WNbCrN3 (R32)

WNbCrN3 was modelled from WMoCrN3 (R32; itself made from WN by substitution) by replacing Mo by Nb.

How was it computed?
PBEsol: plane-wave DFT (VASP), gave the structure
HSE03: hybrid DFT (our DFT code), at the PBEsol geometry
SevenNet-l3i5: machine-learned potential, relaxed for itself
SCAN: meta-GGA DFT (VASP), at the PBEsol geometry

Computing times, on virtual CPUs of a shared Intel Xeon (Granite Rapids) server
Method | k-points | One run
PBEsol (VASP) | 7×7×7 | not given
SCAN (VASP) | 7×7×7 | not given
HSE03 (our DFT code) | 4×4×4 | 3.5 min on 4 CPUs
SevenNet-l3i5 | n/a | under 1 s on 1 CPU
One run is the wall time to compute the 12-atom cell from scratch, at fixed geometry with those k-points, plus any analysis of its bands, orbitals and charges, which differs between methods.

The density of states is a broadened average over interpolated bands, and can be 20% or more from the value at the Fermi level itself. Bulk WNbCrN3 was computed with parallel spins. At its relaxed geometry under PBEsol, one antiparallel start ends about 60 meV per magnetic atom higher, and no other order was tried.

What does the calculation predict?
Property | Method and value
Formation energy (eV/atom) | PBEsol gives −0.804, SevenNet-l3i5 gives −0.455
Spin moment per atom (μB) | PBEsol gives 0.24, HSE03 gives 0.34, SCAN gives 0.31
Volume per atom (Å³) | PBEsol gives 9.68, SevenNet-l3i5 gives 10.01
Bulk modulus (GPa) | SevenNet-l3i5 gives 263
Density of states within 0.4 eV of E_F (states/eV per atom) | PBEsol gives 0.48, SCAN gives 0.34

It has no band gap in PBEsol.

What is known of its stability?
At 0 K, SevenNet-l3i5 finds it unstable, with imaginary vibration at the zone centre (down to 119i cm⁻¹).

Where are the atoms?
The crystal is trigonal, R32 (No. 155, hexagonal axes), with a = 4.921 Å, c = 16.613 Å. Its sites are N 18f (0.3322, 0.0008, 0.0852); Cr 3b (0, 0, 1/2), 3a (0, 0, 0); Nb 6c (0, 0, 0.3346); W 6c (0, 0, 0.1656).